Relaxed structures: YIrZn

In YIrZn, one Zn atom in 9 was replaced by Cu or Cd. All runs used one cell of 27 atoms, in which the atoms and the lattice relaxed.

YIrZn (P31m), relaxed in r2SCAN:
{"group": "P31m", "cell": {"a": 7.075, "c": 3.921}, "sites": [["Ir", "1a", 0, 0, 0.0004], ["Ir", "2b", "1/3", "2/3", 0.4995], ["Y", "3c", 0, 0.5923, 0], ["Zn", "3c", 0, 0.2449, 0.5001]]}

Cu substituting for Zn in YIrZn (P31m), 1 in 9, relaxed in r2SCAN:
27
Lattice="-3.5186 6.0944 3.9429 -3.5226 -6.0965 3.9426 7.0411 0.0024 3.9426" pbc="T T T"
Zn -0.857 -1.456 1.973
Zn 1.689 0.014 1.973
Cu -0.841 1.456 1.968
Y -2.866 0.007 3.946
Y 1.427 2.486 3.946
Y -2.076 3.596 3.915
Y -2.096 -3.617 3.951
Y 1.429 -2.476 3.956
Ir 0.002 -0.004 3.96
Y 4.181 0.007 3.951
Ir -0.005 -4.07 5.922
Ir -3.512 -2.029 5.909
Ir 3.527 -2.031 5.922
Zn -0.856 -1.491 5.919
Zn 1.719 -0.004 5.919
Zn -0.864 1.497 5.926
Ir 3.514 2.027 5.909
Ir -3.522 2.056 5.918
Ir -0.019 4.078 5.918
Y 1.448 -2.508 7.898
Y -2.881 -0.002 7.873
Ir 0 -0.001 7.885
Y 1.442 2.494 7.873
Zn -0.863 -1.494 9.848
Zn 1.725 0 9.848
Zn -0.857 1.485 9.846
Ir 0.009 -0.016 11.809

Cu substituting for Zn in YIrZn (P31m), 1 in 9, relaxed in PBEsol:
27
Lattice="-3.489 6.0431 3.9146 -3.4935 -6.0454 3.9142 6.9822 0.0027 3.9142" pbc="T T T"
Zn -0.854 -1.45 1.96
Zn 1.683 0.015 1.96
Cu -0.838 1.451 1.954
Y -2.078 -3.585 3.924
Y 1.418 -2.456 3.927
Y -2.845 0.007 3.917
Ir 0.001 -0.001 3.931
Y 4.144 0.007 3.924
Y 1.416 2.467 3.917
Y -2.058 3.564 3.89
Ir -0.004 -4.036 5.879
Ir -3.487 -2.016 5.867
Ir 3.497 -2.015 5.879
Zn -0.854 -1.486 5.876
Zn 1.714 -0.003 5.876
Zn -0.861 1.491 5.884
Ir -3.495 2.037 5.875
Ir 3.489 2.012 5.867
Ir -0.017 4.045 5.875
Y 1.437 -2.488 7.84
Y -2.859 -0.003 7.816
Ir 0.001 -0.002 7.826
Y 1.432 2.475 7.816
Zn -0.859 -1.487 9.776
Zn 1.718 0.001 9.776
Zn -0.853 1.478 9.774
Ir 0.008 -0.014 11.724

Cd substituting for Zn in YIrZn (P31m), 1 in 9, relaxed in r2SCAN:
27
Lattice="-3.5707 6.1847 3.9141 -3.5429 -6.1689 3.9146 7.1139 -0.0162 3.9146" pbc="T T T"
Zn -0.816 -1.47 1.919
Zn 1.681 -0.028 1.919
Cd -0.858 1.486 1.907
Y -2.062 -3.636 3.864
Y 1.454 -2.518 3.946
Y -2.858 0.008 3.934
Y 4.179 -0.032 3.864
Y 1.422 2.479 3.934
Y -2.127 3.684 3.869
Ir 0.043 -0.075 4.016
Zn -5.267 0.033 5.835
Zn 2.605 4.578 5.835
Zn 2.653 -4.595 5.879
Ir -0.026 -4.112 5.893
Ir -3.498 -1.995 5.865
Ir 3.574 -2.033 5.893
Zn -0.876 -1.521 5.946
Zn 1.755 -0.002 5.946
Zn -0.87 1.507 5.918
Ir 3.476 2.031 5.865
Ir -3.511 2.093 5.862
Ir -0.057 4.087 5.862
Y 1.433 -2.482 7.842
Y -2.907 0.018 7.859
Ir -0.011 0.019 7.901
Y 1.438 2.526 7.859
Ir 0.032 -0.056 11.561

Cd substituting for Zn in YIrZn (P31m), 1 in 9, relaxed in PBEsol:
27
Lattice="-3.5452 6.1405 3.874 -3.518 -6.1254 3.875 7.0637 -0.0161 3.875" pbc="T T T"
Zn -0.815 -1.466 1.897
Zn 1.677 -0.027 1.897
Cd -0.852 1.476 1.886
Y -2.048 -3.61 3.828
Y 4.151 -0.031 3.828
Y -2.111 3.656 3.827
Y 1.443 -2.5 3.907
Y -2.832 0.01 3.894
Y 1.408 2.458 3.894
Ir 0.043 -0.075 3.979
Zn 2.627 -4.55 5.82
Ir -0.028 -4.085 5.835
Ir -3.475 -1.985 5.805
Ir 3.552 -2.018 5.835
Zn -5.216 0.035 5.77
Ir 3.457 2.017 5.805
Ir -3.488 2.084 5.8
Ir -0.06 4.063 5.8
Zn 2.578 4.534 5.77
Zn -0.873 -1.522 5.893
Zn 1.755 -0.005 5.893
Zn -0.869 1.505 5.859
Y 1.423 -2.465 7.765
Y -2.886 0.019 7.776
Ir -0.011 0.02 7.825
Y 1.426 2.509 7.776
Ir 0.032 -0.056 11.435
